Relaxed structures from a DFT study of interstitial W in BaTiO3 (P4mm)

They can include metastable forms and reference structures, such as a clean host or a free molecule. Learned potentials proposed many of the starting structures, and made any amorphous part.

A periodic cell (Ba12O36Ti12W, charge +4, atomic moments summing to 1.9 μB), relaxed in r2SCAN:
61
Lattice="-3.972 -7.944 -4.1134 3.972 -7.944 4.1134 -7.944 3.972 4.1134" pbc="T T T"
W -3.618 -7.568 -2.346
Ti -6.076 -5.836 -2.164
O -2 -11.893 -2.063
O -3.855 -9.575 -2.09
O -5.612 -7.832 -2.041
Ti -1.812 -5.789 -1.805
O -1.888 -8.043 -1.724
O -4.071 -5.856 -1.686
Ba -3.934 -11.869 -0.074
Ba -7.892 -7.908 -0.082
O -5.885 -9.865 -0.006
Ba -8.004 -3.925 -0.026
Ba -3.988 -3.916 0.042
O -1.948 -1.951 0.031
O -1.918 -13.89 0.129
O -9.887 -5.901 0.096
O -1.918 -5.881 0.086
O -5.928 -1.955 0.094
O -1.991 -9.987 0.173
O -6.021 -5.953 0.169
Ba -3.978 -7.922 0.453
Ti -5.985 -9.933 1.782
Ti -9.79 -6.06 1.927
Ti -1.99 -1.993 1.88
Ti -5.932 -1.91 1.92
Ti -1.994 -9.981 1.977
Ti -1.919 -5.967 2.049
Ti -5.98 -5.857 1.977
O 0.035 -5.894 2.05
O -7.914 -1.93 2.043
O -3.876 -1.886 2.049
O -5.894 0.023 2.03
O -3.952 1.961 2.046
O 0.014 -9.966 2.065
O -1.92 -7.883 2.107
O -7.929 -5.974 2.122
O -3.913 -5.896 2.107
O -5.948 -3.942 2.09
O -1.864 -3.85 2.058
O -1.995 -11.903 2.151
O -3.99 -9.955 2.156
O -5.966 -8.045 2.169
Ba -3.958 -3.946 3.939
Ba 0.063 -7.93 4.019
Ba -7.935 -8.037 4.052
Ba -3.967 -7.947 4.059
O -5.991 -5.991 4.131
O -1.905 -5.94 4.079
Ba -7.929 -3.987 4.111
O -5.971 -1.908 4.1
Ba -7.879 0.118 4.068
O -6.455 -10.413 4.659
Ti -6.079 -6.01 5.938
Ti -1.966 -5.982 5.93
Ti -5.996 -1.96 5.909
O -3.903 -6.073 5.979
O -6.062 -3.948 5.994
O -3.98 -1.967 6.042
O -5.956 -7.929 6.143
O -1.94 -3.986 6.066
Ba -4.109 -4.12 7.392

A periodic cell (Ba12O36Ti12W, charge +2), relaxed in r2SCAN:
61
Lattice="-3.972 -7.944 -4.1134 3.972 -7.944 4.1134 -7.944 3.972 4.1134" pbc="T T T"
W -3.55 -7.531 -2.331
Ti -6.033 -5.854 -2.191
O -2.005 -11.881 -2.068
O -3.809 -9.574 -2.053
O -7.903 -5.981 -2.059
O -5.59 -7.805 -2.005
Ti -1.912 -5.883 -1.799
O -4.072 -5.729 -1.847
Ba -3.929 -11.854 -0.061
Ba -7.879 -7.918 -0.078
O -5.867 -9.857 0.024
Ba 0.007 -7.976 0.017
O -9.88 -5.958 0.028
Ba -8.006 -3.93 -0.027
O -1.925 -1.933 0.034
O -1.962 -13.875 0.084
O -1.939 -5.895 0.145
Ba -3.998 -3.927 0.061
O -5.927 -1.973 0.098
O -1.985 -9.951 0.195
O -5.979 -5.951 0.186
Ba -3.954 -7.907 0.465
Ti -5.974 -9.935 1.825
Ti -9.821 -6.035 1.879
Ti -1.973 -1.968 1.898
Ti -1.973 -9.979 2.012
Ti -6.002 -5.887 2.005
Ti -6.011 -1.942 1.954
O -5.87 0.022 2.025
O -2.024 -11.889 2.147
O 1.98 -11.866 2.068
O 0.004 -9.956 2.099
O -7.912 -6.007 2.11
Ti -1.935 -5.965 2.074
O -3.904 -5.896 2.15
O 0.032 -5.884 2.055
O -5.934 -3.951 2.114
O -1.854 -3.832 2.076
O -7.872 -1.934 2.072
O -3.824 -1.877 2.059
O -4.001 -9.939 2.182
O -5.954 -8.017 2.185
O -1.924 -7.892 2.153
O -9.685 -4.081 2.213
Ba 0.052 -7.939 4.04
Ba -3.959 -3.943 3.965
Ba -7.935 -8.037 4.058
Ba -3.986 -7.966 4.104
O -1.892 -5.934 4.105
O -5.96 -1.903 4.099
Ba -7.914 0.076 4.053
O -5.989 -5.984 4.157
O -6.389 -10.341 4.555
Ti -6.009 -1.959 5.932
Ti -6.059 -6.061 5.989
O -3.892 -6.074 5.997
Ti -1.953 -6.006 5.968
O -6.076 -3.903 6.004
O -3.972 -1.943 6.031
O -1.927 -3.979 6.054
Ba -4.084 -4.079 7.423

A periodic cell (Ba12O36Ti12W, charge +2, atomic moments summing to 3.7 μB), relaxed in r2SCAN:
61
Lattice="-3.972 -7.944 -4.1134 3.972 -7.944 4.1134 -7.944 3.972 4.1134" pbc="T T T"
Ti -6.036 -5.887 -2.177
W -3.957 -7.95 -2.059
O -1.979 -11.914 -2.035
O -3.961 -9.972 -1.992
O -5.982 -7.945 -1.973
O -1.932 -7.949 -1.968
O -7.932 -5.958 -2.024
O -3.977 -5.927 -1.95
O -1.991 -3.977 -2.028
Ba -3.959 -11.872 -0.013
Ba -0.04 -7.936 -0.011
Ba -7.963 -3.972 -0.034
Ba -3.977 -4.011 0.004
O -1.97 -13.907 0.112
O -5.912 -9.891 0.106
O -9.929 -5.952 0.09
O -5.938 -2.011 0.121
O -1.969 -1.983 0.099
O -1.99 -9.924 0.181
O -5.955 -5.964 0.17
O -1.984 -5.957 0.168
Ba -3.944 -7.907 0.649
Ti -5.962 -9.927 1.94
Ti -9.858 -6.037 1.919
Ti -2.063 -2.059 1.937
Ti -9.871 -1.926 1.942
Ti -1.945 -9.963 2.018
O 1.918 -7.941 1.987
Ti -5.994 -5.901 2.012
Ti -1.918 -5.926 2.017
Ti -5.97 -1.984 1.953
O -1.986 -11.931 2.13
O 0.01 -9.978 2.12
O -7.958 -5.97 2.112
O 0.019 -5.913 2.097
O -5.993 -3.96 2.132
O -1.975 -3.959 2.118
O -7.945 -1.96 2.086
O -3.964 -2.004 2.098
O -5.925 0.002 2.074
O -3.968 -9.962 2.184
O -5.993 -7.963 2.182
O -1.914 -7.943 2.2
O -3.977 -5.906 2.202
Ba -3.98 -3.969 4.037
Ba -7.964 -7.979 4.066
Ba 0.038 -7.957 4.073
Ba -3.958 -7.943 4.13
Ba -7.953 0.031 4.054
Ba -3.938 -0.001 4.078
O -5.997 -9.962 4.233
O -6.014 -5.977 4.191
O -1.926 -5.955 4.177
O -5.986 -1.947 4.163
Ti -6.024 -5.997 6.008
Ti -1.958 -6.001 6.002
Ti -5.999 -1.958 5.984
O -3.959 -6.018 6.094
O -1.945 -3.981 6.133
O -3.988 -1.954 6.112
Ba -4.002 -3.996 7.598

A periodic cell (Ba12O36Ti12W, charge +6), relaxed in r2SCAN:
61
Lattice="-3.972 -7.944 -4.1134 3.972 -7.944 4.1134 -7.944 3.972 4.1134" pbc="T T T"
W -4.244 -7.554 -2.375
O -4.032 -9.504 -2.109
O -2.335 -7.837 -2.034
O -2.029 -3.953 -1.989
Ti -6.163 -5.737 -1.72
O -5.821 -7.908 -1.54
O -3.967 -6.012 -1.476
Ba -3.927 -11.884 0
Ba -7.968 -7.951 0.036
Ba -8.064 -3.89 0.045
O -5.884 -9.964 0.081
O -9.903 -5.989 0.13
O -6.098 -5.855 0.122
Ba -3.917 -3.92 0.074
O -5.91 -2.018 0.092
O -2.015 -9.921 0.162
O -1.878 -5.956 0.157
O -1.924 -1.904 0.167
Ba -3.878 -7.964 0.495
O -1.356 -14.446 0.58
Ti -5.927 -9.901 1.892
Ti -5.9 -1.966 1.913
Ti -1.925 -9.912 2.002
Ti -9.858 -6.06 1.952
Ti -1.776 -5.991 1.997
Ti -2.036 -2.121 1.996
Ti -9.773 -1.833 2.047
O -5.904 -0.026 2.03
O -1.959 -11.926 2.095
O 0.023 -9.961 2.078
O -6.008 -7.987 2.092
O -8.041 -5.897 2.131
Ti -5.925 -5.872 2.082
O -4.05 -5.927 2.11
O -5.973 -3.963 2.117
O 1.931 -3.971 2.11
O -1.867 -3.943 2.098
O -7.953 -1.976 2.068
O -3.92 -1.956 2.103
O -3.984 -9.973 2.177
O -1.892 -7.953 2.163
O 0.092 -5.968 2.151
Ba -7.972 -8.014 4.047
Ba -3.931 -4.006 3.988
Ba -3.972 -7.976 4.057
Ba 0.125 -7.976 4.061
O -6.031 -6.009 4.121
O -1.905 -6.009 4.077
Ba -7.969 -3.987 4.058
O -5.969 -1.975 4.102
Ba -7.9 0.045 4.051
O -6.146 -9.978 4.36
Ti -1.934 -6.069 5.871
Ti -6.043 -5.99 5.944
Ti -5.908 -2.049 5.868
O -3.941 -6.091 5.967
O -1.878 -4.067 6.042
O 0.046 -6.006 6.111
O -5.963 -4.002 6.073
O -4.007 -2.021 6.125
Ba -3.777 -4.267 7.455

A periodic cell (Ba12O36Ti12W, charge +3, atomic moments summing to 1 μB), relaxed in r2SCAN:
61
Lattice="-3.972 -7.944 -4.1134 3.972 -7.944 4.1134 -7.944 3.972 4.1134" pbc="T T T"
W -3.545 -7.51 -2.37
Ti -6.057 -5.855 -2.181
O -3.823 -9.557 -2.077
O -5.586 -7.806 -2.028
O -1.791 -8.045 -1.814
O -4.069 -5.774 -1.762
Ti -1.872 -5.843 -1.79
Ba -3.939 -11.867 -0.07
O -5.883 -9.871 0.013
Ba -8.004 -3.929 -0.026
O -1.943 -1.947 0.031
O -1.939 -13.885 0.1
O -9.889 -5.93 0.054
O -1.942 -5.906 0.112
Ba -3.998 -3.915 0.056
O -5.931 -1.959 0.093
O -1.996 -9.967 0.177
O -6.002 -5.955 0.171
Ba -3.986 -7.931 0.425
Ti -5.988 -9.941 1.811
Ti -9.821 -6.049 1.896
Ti -1.983 -1.976 1.89
Ti -5.996 -1.928 1.935
Ti -1.989 -9.988 1.988
Ti -5.999 -5.876 1.984
O 0.029 -5.896 2.048
O 1.963 -3.943 2.046
O -5.884 0.029 2.031
O -3.942 1.958 2.044
O -2.016 -11.896 2.144
O -0.001 -9.959 2.075
O -1.936 -7.886 2.122
O -7.923 -5.995 2.107
Ti -1.942 -5.981 2.067
O -3.908 -5.905 2.119
O -5.94 -3.952 2.098
O -1.858 -3.838 2.063
O -7.884 -1.926 2.055
O -3.844 -1.874 2.054
O -4 -9.945 2.161
O -5.958 -8.035 2.167
Ba -3.962 -3.943 3.946
Ba -7.944 -8.035 4.049
Ba 0.05 -7.943 4.03
Ba -3.918 0.024 4.032
Ba -3.981 -7.957 4.078
O -5.992 -5.99 4.136
O -1.904 -5.939 4.091
Ba -7.929 -4.001 4.122
O -5.963 -1.909 4.103
Ba -7.906 0.086 4.058
O -6.414 -10.368 4.578
Ti -6.006 -1.967 5.924
Ti -6.075 -6.054 5.953
O -3.905 -6.066 5.984
Ti -1.962 -5.997 5.954
O -6.068 -3.928 5.999
O -1.944 -3.989 6.073
O -3.98 -1.967 6.05
O -5.959 -7.907 6.152
Ba -4.122 -4.122 7.429

A periodic cell (Ba12O36Ti12W, charge +3, atomic moments summing to 2.8 μB), relaxed in r2SCAN:
61
Lattice="-3.972 -7.944 -4.1134 3.972 -7.944 4.1134 -7.944 3.972 4.1134" pbc="T T T"
W -3.663 -7.621 -2.297
Ti -6.038 -5.85 -2.202
O -3.879 -9.657 -2.075
O -5.685 -7.852 -2.047
O -1.821 -8.055 -1.805
O -4.087 -5.779 -1.796
Ti -1.829 -5.804 -1.848
Ba -3.936 -11.864 -0.083
Ba -7.891 -7.909 -0.086
O -5.887 -9.862 0.002
Ba -8.011 -3.924 -0.021
Ba -3.996 -3.936 0.033
O -1.947 -1.949 0.028
O -1.963 -13.869 0.086
O -9.882 -5.929 0.061
O -1.947 -5.909 0.085
O -5.93 -1.959 0.097
O -1.992 -9.969 0.18
O -5.997 -5.958 0.176
Ba -3.963 -7.914 0.445
Ti -5.98 -9.934 1.793
Ti -9.812 -6.025 1.896
Ti -1.994 -1.998 1.881
Ti -5.942 -1.929 1.93
Ti -1.987 -9.992 1.983
O -9.933 -7.92 2.048
Ti -1.929 -5.965 2.04
Ti -6 -5.88 1.984
O 0.033 -5.892 2.038
O -5.888 0.023 2.03
O -3.952 1.973 2.047
O -2.033 -11.888 2.143
O 0.016 -9.97 2.075
O -1.925 -7.882 2.118
O -7.917 -6.004 2.112
O -3.909 -5.905 2.117
O -5.949 -3.938 2.095
O -1.884 -3.861 2.057
O -7.902 -1.916 2.062
O -3.882 -1.902 2.051
O -3.997 -9.93 2.16
O -5.948 -8.022 2.169
Ba 0.057 -7.933 4.025
Ba -3.965 -3.956 3.952
Ba -7.924 -8.041 4.059
Ba -3.962 -7.938 4.086
O -5.987 -5.984 4.144
O -1.902 -5.938 4.091
Ba -7.93 -3.989 4.109
O -5.96 -1.91 4.109
Ba -7.887 0.106 4.065
O -6.408 -10.379 4.67
Ti -1.947 -5.987 5.948
Ti -5.996 -1.943 5.927
O -3.905 -6.05 5.999
Ti -6.06 -6.004 5.959
O -6.052 -3.943 6.014
O -3.967 -1.959 6.049
O -1.933 -3.969 6.063
O -5.933 -7.916 6.165
Ba -4.068 -4.081 7.447

A periodic cell (Ba12O36Ti12W, charge +5, atomic moments summing to 1 μB), relaxed in r2SCAN:
61
Lattice="-3.972 -7.944 -4.1134 3.972 -7.944 4.1134 -7.944 3.972 4.1134" pbc="T T T"
W -4.192 -7.658 -2.299
O -3.999 -9.602 -2.037
O -2.265 -7.881 -2.007
O -2.024 -3.956 -2.005
Ti -6.127 -5.77 -1.773
O -5.875 -7.985 -1.58
O -3.899 -5.991 -1.536
Ba -3.926 -11.87 0.001
Ba -7.954 -7.946 0.02
Ba -8.043 -3.909 0.024
O -5.893 -9.981 0.103
O -9.926 -5.967 0.111
O -6.057 -5.884 0.118
Ba -3.921 -3.941 0.062
O -5.912 -2.018 0.09
O -1.997 -9.925 0.178
O -1.86 -5.943 0.183
O -1.924 -1.908 0.18
Ba -3.891 -7.928 0.518
O -1.377 -14.445 0.657
Ti -5.908 -9.901 1.903
Ti -9.859 -6.051 1.929
Ti -5.922 -1.955 1.913
Ti -1.915 -9.915 2.008
Ti -1.782 -5.975 2.012
Ti -2.056 -2.108 2.006
Ti -9.795 -1.839 2.01
O -5.9 -0.027 2.033
O -1.963 -11.93 2.1
O 0.029 -9.967 2.092
O -6.003 -7.986 2.102
O -8.028 -5.914 2.113
Ti -5.936 -5.872 2.056
O -4.041 -5.917 2.13
O -5.981 -3.969 2.116
O 1.928 -3.969 2.093
O -1.881 -3.945 2.116
O -7.956 -1.978 2.062
O -3.936 -1.983 2.106
O -3.975 -9.961 2.174
O -1.883 -7.948 2.172
O 0.095 -5.951 2.17
Ba -7.986 -3.986 4.047
Ba -3.941 -4.003 3.988
Ba -7.926 0.069 4.041
Ba -7.984 -8.034 4.055
Ba -3.96 -7.964 4.062
Ba 0.134 -7.956 4.081
O -6.041 -6.016 4.118
O -1.905 -5.994 4.103
O -5.997 -1.954 4.076
O -6.095 -9.97 4.32
Ti -5.936 -2.017 5.84
Ti -6.038 -5.992 5.931
Ti -1.95 -6.041 5.904
O -3.948 -6.106 5.978
O -5.999 -3.986 6.028
O 0.049 -5.998 6.129
O -1.858 -4.057 6.062
O -4.032 -1.975 6.088
Ba -3.868 -4.142 7.403

A periodic cell (Ba12O36Ti12W, charge +6), relaxed in r2SCAN:
61
Lattice="-3.972 -7.944 -4.1134 3.972 -7.944 4.1134 -7.944 3.972 4.1134" pbc="T T T"
O -7.918 -5.947 -2.055
Ti -6.012 -5.852 -2.123
O -3.971 -5.895 -2.101
Ba -0.507 -7.915 -0.186
Ba -4 -7.891 -0.072
Ba -7.964 -3.93 -0.074
O -1.977 -13.825 -0.023
Ba -3.913 -11.836 -0.04
O -5.886 -9.837 0.041
Ba -7.901 -7.92 -0.044
O -9.926 -5.945 -0.012
O -5.955 -5.895 0.031
Ba -3.951 -3.978 -0.028
O -1.977 -1.961 -0.011
O -2.036 -9.921 0.097
O -2.026 -5.906 0.059
O -5.96 -2.01 0.142
Ti -9.878 -5.916 1.806
Ti -10.068 -1.963 1.848
Ti -1.935 -9.883 1.917
Ti -5.892 -5.982 1.877
Ti -1.886 -5.941 1.909
Ti -1.824 -1.863 1.945
Ti -5.861 -9.827 1.967
O -9.939 -7.891 2.023
O 1.945 -7.907 2.014
O -0.002 -5.953 2.022
O -8.002 -5.884 2.03
O -10 -3.92 1.978
O -1.906 -3.924 2.025
W -5.96 -1.905 1.957
O -0.001 -1.931 2
O -1.985 0.015 2.013
O -5.936 -11.892 2.05
O -2.004 -11.91 2.077
O -4.008 -9.879 2.104
O -0.013 -9.911 2.075
O -5.977 -7.872 2.065
O -2.005 -7.926 2.076
O -4.023 -5.889 2.067
O -7.863 -1.99 2.068
O -4.062 -1.992 2.068
O -5.957 -0.073 2.116
Ti 2.029 -10.073 2.22
Ti 2.065 -5.749 2.203
O -5.971 -3.925 2.323
Ba -3.408 -3.905 3.933
Ba 0.015 -7.876 4.045
Ba -3.977 -7.843 4.044
O -5.967 -9.855 4.136
Ba -7.912 -7.822 4.073
O -5.958 -2.108 4.115
Ba -7.921 -0.021 4.111
O -1.935 -5.971 4.234
O -5.979 -5.788 4.171
Ti -5.914 -3.986 4.352
Ti -1.971 -5.827 6.085
O -4.021 -1.953 6.139
O -5.935 -7.923 6.173
O -3.998 -5.923 6.166
Ba -3.959 -3.903 8.133

A periodic cell (Ba12O36Ti12W, charge +5, atomic moments summing to 0.9 μB), relaxed in r2SCAN:
61
Lattice="-3.972 -7.944 -4.1134 3.972 -7.944 4.1134 -7.944 3.972 4.1134" pbc="T T T"
Ti -5.937 -5.947 -2.237
O -3.934 -5.951 -2.059
Ti -2.076 -5.846 -2.141
O -3.897 -9.809 -2.048
O -5.913 -7.886 -2.05
O -1.951 -3.943 -1.954
Ba -8.068 -4.088 -0.709
Ba -3.91 -7.876 -0.056
O -1.906 -13.86 -0.018
O -1.919 -9.858 0.025
O -5.97 -9.831 0.009
Ba -7.86 -7.797 -0.012
O -9.891 -5.918 0.043
Ba -3.989 -3.915 -0.035
O -5.918 -5.84 0.108
Ba -0.012 -3.888 0.062
O -1.949 -1.917 0.116
O -2.025 -5.927 0.176
Ba -0.012 -7.92 0.419
O -6.381 -2.381 0.514
Ti -5.977 -9.855 1.82
Ti -2 -9.905 1.815
Ti -7.66 -3.637 1.763
Ti -5.839 -5.998 1.948
Ti -9.883 -5.947 1.894
Ti -1.857 -1.884 1.937
O -1.949 -11.917 1.993
O -3.979 -9.902 1.972
Ti -2.009 -5.833 1.985
O -7.847 -5.634 2.022
O -4.002 -1.927 2.029
O -5.953 -0.009 2.021
O -7.893 -9.847 2.059
O -5.955 -7.872 2.056
O -9.81 -7.808 2.064
O -3.962 -5.904 2.125
O 0.09 -5.874 2.099
O -9.627 -3.857 2.074
O -1.967 -3.91 2.103
O -0.003 -9.932 2.165
O -1.988 -8.007 2.173
Ti 2.044 -5.957 2.152
W -5.836 -1.844 2.266
O -5.946 -3.961 2.456
O -7.95 -1.937 2.48
Ba -7.861 -11.876 4.046
Ba -3.972 -7.978 4.041
Ba 0.025 -3.918 3.968
Ba -7.893 -7.878 4.064
Ba 0.031 -7.907 4.054
O -1.999 -5.968 4.148
Ba -3.937 -3.965 4.135
O -5.869 -1.878 4.131
O -5.853 -9.901 4.269
O -5.954 -5.977 4.286
O 0.056 -6.016 6.026
Ti -2.086 -5.919 5.951
O -2.045 -3.953 6.029
Ti -5.949 -6.001 6.094
O -3.94 -5.97 6.188
O -5.881 -3.873 6.219

A periodic cell (Ba12O36Ti12W, charge +3, atomic moments summing to 0.9 μB), relaxed in r2SCAN:
61
Lattice="-3.972 -7.944 -4.1134 3.972 -7.944 4.1134 -7.944 3.972 4.1134" pbc="T T T"
Ti -6.006 -5.962 -2.068
O -4.054 -5.654 -1.96
O -3.931 -9.882 -1.885
O -5.913 -7.878 -1.925
O -2.085 -7.864 -1.948
O -7.994 -5.975 -1.948
Ba -0.022 -15.814 -0.002
Ba -3.911 -11.893 0.027
Ba -0.069 -7.955 0.011
Ba -7.936 -7.915 -0.029
Ba -0.074 -3.932 0.007
O -5.915 -9.91 0.099
Ba -3.963 -7.867 0.05
O -9.998 -5.903 0.074
Ba -8.018 -3.956 0.099
O -6.008 -1.946 0.121
O -1.98 -13.82 0.173
O -5.94 -5.917 0.167
O -2.021 -5.907 0.226
O -1.934 -1.928 0.253
O -1.653 -10.218 0.512
Ba -3.917 -3.928 0.487
Ti -0.339 -11.537 1.893
Ti -5.931 -9.973 1.912
Ti -9.955 -5.956 1.861
O -5.902 -7.908 2.038
Ti -5.934 -5.911 1.986
O 1.939 -3.926 2.028
Ti -9.94 -1.972 1.988
O -5.959 -11.902 2.109
O 1.732 -11.786 2.148
O -4.001 -9.902 2.12
O 1.979 -7.866 2.137
O -8.024 -5.89 2.072
Ti -1.957 -5.92 2.073
O 0.014 -5.933 2.143
O -8.056 -1.887 2.146
Ti -1.888 -1.938 2.077
O -6.017 0.016 2.147
O -2.005 -7.89 2.172
O -4.011 -5.905 2.213
O -6.028 -3.902 2.16
O -1.943 -3.931 2.225
Ti -5.966 -1.921 2.201
O -4.034 -1.919 2.195
W -2.054 -9.839 2.341
O -2.187 -11.953 2.353
O 0.066 -9.732 2.411
Ba -7.86 -8.047 3.503
Ba -4.056 -7.865 4.179
Ba 0.044 -7.869 4.231
Ba -3.972 -3.951 4.154
O -6.042 -1.967 4.18
O -5.991 -9.892 4.259
O -6.05 -5.915 4.275
O -1.981 -5.949 4.255
Ti -5.905 -5.852 6.113
Ti -1.963 -5.926 6.1
Ti -6.04 -2.001 6.063
O -3.981 -2.035 6.09
O -4.027 -5.933 6.243

A periodic cell (Ba12O36Ti12W, charge +3, atomic moments summing to 2.7 μB), relaxed in r2SCAN:
61
Lattice="-3.972 -7.944 -4.1134 3.972 -7.944 4.1134 -7.944 3.972 4.1134" pbc="T T T"
Ti -6.057 -6.005 -2.11
O -2.032 -7.894 -1.977
O -7.957 -5.933 -1.969
O -3.964 -9.85 -1.939
O -5.943 -7.878 -1.942
O -3.982 -5.835 -1.933
O -2.089 -3.935 -1.917
Ba -0.023 -15.807 0
Ba -3.961 -11.874 0.02
Ba -7.961 -7.901 -0.018
Ba -3.977 -7.853 0.046
Ba -0.042 -7.936 0.009
Ba -7.946 -3.948 0.047
Ba -0.078 -3.922 0.026
O -5.924 -9.885 0.128
O -9.985 -5.889 0.079
O -5.975 -1.957 0.058
O -1.991 -13.851 0.156
O -5.942 -5.887 0.161
O -2.004 -5.922 0.237
O -1.989 -1.929 0.225
O -1.96 -9.926 0.298
Ba -3.959 -3.902 0.652
Ti -9.979 -5.912 1.886
Ti -5.985 -9.924 1.961
Ti -5.962 -5.916 2.002
Ti 1.888 -5.941 1.958
O 1.899 -3.92 2.037
Ti -9.87 -2.04 1.983
O -5.959 -11.88 2.124
Ti -0.026 -11.862 2.111
O -5.954 -7.904 2.083
O 1.946 -7.896 2.13
O -8.013 -5.878 2.068
Ti -1.966 -5.916 2.087
O -7.987 -1.933 2.133
Ti -1.92 -1.921 2.073
O -6.012 0.037 2.144
O -1.976 -11.901 2.197
O -3.985 -9.873 2.173
W -2.057 -9.833 2.178
O -2.015 -7.91 2.2
O -4.007 -5.933 2.232
O 0.001 -5.947 2.17
O -6.017 -3.925 2.2
O -1.94 -3.925 2.238
Ti -5.995 -1.891 2.165
O -4.004 -1.896 2.22
O 0 -9.916 2.27
Ba -7.989 -7.923 3.558
Ba -4.042 -7.871 4.178
Ba -0.008 -7.919 4.191
Ba -3.976 -3.924 4.176
O -6.035 -1.949 4.196
O -5.991 -9.883 4.259
O -6.034 -5.933 4.293
O -1.985 -5.931 4.268
Ti -1.996 -5.9 6.114
Ti -5.894 -5.823 6.116
O -4.015 -5.911 6.246
O -3.991 -1.991 6.153

A periodic cell (Ba12O36Ti12W, charge +4, atomic moments summing to 1.8 μB), relaxed in r2SCAN:
61
Lattice="-3.972 -7.944 -4.1134 3.972 -7.944 4.1134 -7.944 3.972 4.1134" pbc="T T T"
Ti -5.942 -5.973 -2.163
O -5.894 -7.868 -2.058
O -3.924 -9.884 -2.042
O -3.925 -5.921 -2.043
O -1.945 -3.944 -2
Ba -7.953 -3.929 -0.613
Ba -3.893 -7.907 -0.065
Ba -3.959 -3.921 -0.056
O -1.897 -13.836 0.007
O -5.956 -9.842 0.031
Ba -7.911 -7.856 -0.036
O -5.922 -5.905 0.045
Ba -0.007 -3.963 -0.002
O -1.915 -9.853 0.068
O -9.885 -5.913 0.072
O -1.948 -1.949 0.114
O -1.959 -5.922 0.169
O -5.994 -2.003 0.22
Ba 0.052 -7.857 0.607
Ti -5.983 -9.861 1.849
Ti -1.975 -9.89 1.881
Ti -9.998 -6.025 1.902
Ti -5.831 -6.016 1.886
Ti -1.944 -1.955 1.942
Ti -10.019 -1.851 1.905
O -1.92 -11.867 2.017
O -7.91 -9.835 2.042
O -3.953 -9.849 1.993
Ti -2.012 -5.863 1.994
O -9.864 -7.88 2.062
O -5.938 -7.88 2.056
O -3.96 -5.912 2.091
O -7.899 -5.839 2.085
O -5.971 -3.972 2.124
O -9.808 -3.931 2.094
Ti -7.915 -3.947 2.059
O -1.97 -3.918 2.116
W -5.872 -1.881 2.086
O -3.951 -1.917 2.074
O -5.946 0.034 2.077
O 0.041 -9.904 2.169
O -1.978 -7.916 2.172
O 0.096 -5.854 2.154
Ti 2.054 -5.919 2.216
O -7.952 -2.01 2.15
Ba 0.003 -3.922 4.04
O -5.936 -1.953 4.008
Ba -7.877 -11.889 4.073
Ba -3.963 -7.93 4.05
Ba 0.025 -7.907 4.118
Ba -7.902 -7.836 4.08
Ba -3.978 -3.938 4.111
O -5.927 -9.879 4.204
O -1.999 -5.932 4.185
O -5.934 -5.907 4.278
Ti -2.041 -5.906 6.006
Ti -5.903 -5.959 6.105
O 0.064 -5.957 6.093
O -2.022 -3.923 6.093
O -3.943 -5.943 6.221
O -5.859 -3.877 6.271

A periodic cell (Ba12O36Ti12W, charge +2, atomic moments summing to 3.6 μB), relaxed in r2SCAN:
61
Lattice="-3.972 -7.944 -4.1134 3.972 -7.944 4.1134 -7.944 3.972 4.1134" pbc="T T T"
Ti -6.048 -5.995 -2.091
O -2.038 -7.884 -1.98
O -7.965 -5.94 -1.955
O -3.972 -9.853 -1.942
O -5.942 -7.883 -1.945
O -3.991 -5.821 -1.936
O -2.096 -3.926 -1.932
Ba -0.022 -15.811 0.006
Ba -3.959 -11.872 0.023
Ba -7.961 -7.907 -0.008
Ba -0.049 -7.937 0.012
Ba -0.068 -3.923 0.032
O -5.937 -9.881 0.131
Ba -3.972 -7.865 0.051
O -9.986 -5.887 0.107
Ba -7.956 -3.952 0.054
O -5.983 -1.951 0.09
O -1.993 -13.861 0.163
O -1.98 -9.911 0.216
O -5.941 -5.888 0.157
O -2.005 -5.908 0.223
O -1.987 -1.933 0.214
Ba -3.953 -3.911 0.656
Ti -9.985 -5.911 1.937
Ti -5.952 -9.931 1.985
Ti -5.968 -5.922 2.017
O 1.899 -3.926 2.042
Ti -9.879 -2.022 1.996
O -5.966 -11.879 2.131
Ti -0.059 -11.83 2.12
O -5.956 -7.899 2.087
O 1.953 -7.904 2.123
O -8.001 -5.882 2.07
Ti -1.957 -5.928 2.092
O -7.997 -1.93 2.134
Ti -6.001 -1.903 2.119
Ti -1.931 -1.917 2.077
O -6.005 0.051 2.147
O -2.017 -11.908 2.185
O -4.003 -9.885 2.156
O 0.022 -9.883 2.228
W -2.038 -9.85 2.169
O -2.002 -7.904 2.18
O -0.001 -5.952 2.175
O -3.996 -5.937 2.23
O -6.018 -3.924 2.199
O -1.937 -3.924 2.235
O -3.98 -1.892 2.224
Ba -7.99 -7.929 3.576
O -5.999 -9.878 4.248
Ba -4.026 -7.885 4.168
Ba 0 -7.918 4.189
Ba -3.969 -3.919 4.182
O -6.037 -1.951 4.205
O -6.012 -5.937 4.266
O -1.984 -5.929 4.269
Ti -1.991 -5.917 6.126
Ti -5.893 -5.831 6.11
Ti -6.038 -1.971 6.065
O -4.01 -5.914 6.249
O -4.008 -1.993 6.163
